Crystal record: CrSi2 (Fm-3m)

CrSi2 was built from CrSi2 (P6422) by relaxing it anew from the fluorite structure.

How was it computed?
VASP relaxed the cell in PBE, with PBE PAW potentials (Si, Cr_pv), a 500 eV cutoff, Gaussian smearing of 0.1 eV. A copy was also relaxed with the machine-learned potential PET-OMat-S.

Computing times, on virtual CPUs of a shared server
Method | k-points | One run
PBE (VASP) | 11×11×11 | 38 s on 1 CPU
r2SCAN+rVV10 (VASP) | 11×11×11 | 1.7 min on 1 CPU
HSEsol (VASP) | 6×6×6 | 11 min on 2 CPUs
PET-OMat-S | n/a | under 1 s on 1 CPU
One run is the wall time to compute the 3-atom cell from scratch, at fixed geometry with those k-points, plus any analysis of its bands, orbitals and charges, which differs between methods.

A machine-learned potential finds that this structure, once disturbed, distorts and gains at least 356 meV per atom. The density of states is a broadened average over interpolated bands, and can be 20% or more from the value at the Fermi level itself. Bulk CrSi2 (fluorite) was computed with parallel spins. At its relaxed geometry under PBE, the lower of two antiparallel starts ends about 90 meV per magnetic atom higher, and no other order was tried.

Where are the atoms?
data_CrSi2
_symmetry_space_group_name_H-M 'Fm-3m'
_symmetry_Int_Tables_number 225
_cell_length_a 5.673
_cell_length_b 5.673
_cell_length_c 5.673
_cell_angle_alpha 90
_cell_angle_beta 90
_cell_angle_gamma 90
loop_
_atom_site_label
_atom_site_fract_x
_atom_site_fract_y
_atom_site_fract_z
Cr1 0 0 0
Si1 0.25 0.25 0.25

What does the calculation predict?
Formation energy (eV/atom): PBE gives 0.176, PET-OMat-S gives 0.167
Spin moment per atom (μB): PBE gives 0.88
Volume per atom (Å³): PBE gives 15.21, PET-OMat-S gives 14.88
Density of states at E_F (states/eV per atom): PBE gives 0.67

It has no band gap in PBE, and the states at the Fermi level are mainly Cr d. r2SCAN+rVV10 in the program VASP disagrees on the density of states at E_F, giving 0.38 states/eV per atom. WC in the program GPAW disagrees on the density of states at E_F, giving 0.89 states/eV per atom.

What has been measured?
A sample of this composition has been made, with a cell that fits P6222 (“A revisited phonon assignment and electro-mechanical properties of chromium disilicide”, 2015).

What is known of its stability?
At 0 K, PBE finds it unstable against strain. In PBE another structure, of space group I4/mmm, lies 546 meV/atom lower.